Computed properties of ZrSi3C2Ge2 (Cmm2)

This crystal was modelled from SnSi3C2Ge2 (Cmm2; itself made from SiGe by substitution) by replacing Sn by Zr.

The geometry is from r2SCAN (VASP, 520 eV cutoff) under symmetry constraints. Values from the machine-learned potential PET-OMAD-S follow a separate relaxation.

Computing times, on virtual CPUs of a shared server
Method | k-points | One run
r2SCAN (VASP) | 8×8×8 | not given
r2SCAN (GPAW) | 8×8×8 | 2.1 min on 8 CPUs
PET-OMAD-S | n/a | under 1 s on 1 CPU
One run is the wall time to compute the 8-atom cell from scratch, at fixed geometry with those k-points, plus any analysis of its bands, orbitals and charges, which differs between methods.

A machine-learned potential finds that this structure, once disturbed, distorts and gains at least 9 meV per atom. The density of states is a broadened average over interpolated bands, and can be 20% or more from the value at the Fermi level itself. The formation energy's elemental references include diamond-cubic C.

{"space_group": "Cmm2 (No. 35)", "abc_angstrom": [6.173, 7.495, 5.603], "angles": [90, 90, 90], "sites": [["C", "4e", 0, 0.2742, 0.2456], ["Si", "4c", 0.25, 0.25, 0.058], ["Si", "2b", 0, 0.5, 0.4105], ["Ge", "4d", 0.2518, 0, 0.7886], ["Zr", "2a", 0, 0, 0.4051]]}

Method | Formation energy (eV/atom) | Volume per atom (Å³) | Density of states at E_F (states/eV per atom)
r2SCAN | 0.128 | 16.20 | 0.19
PET-OMAD-S | 0.128 | 16.06 | n/a

It has no band gap in r2SCAN. The tight-binding model GFN1-xTB has no result, as it relaxes the crystal to another structure.

At 0 K, PET-OMAD-S finds it unstable, with imaginary vibration at the zone centre (down to 53i cm⁻¹). In r2SCAN it is unstable against its elements.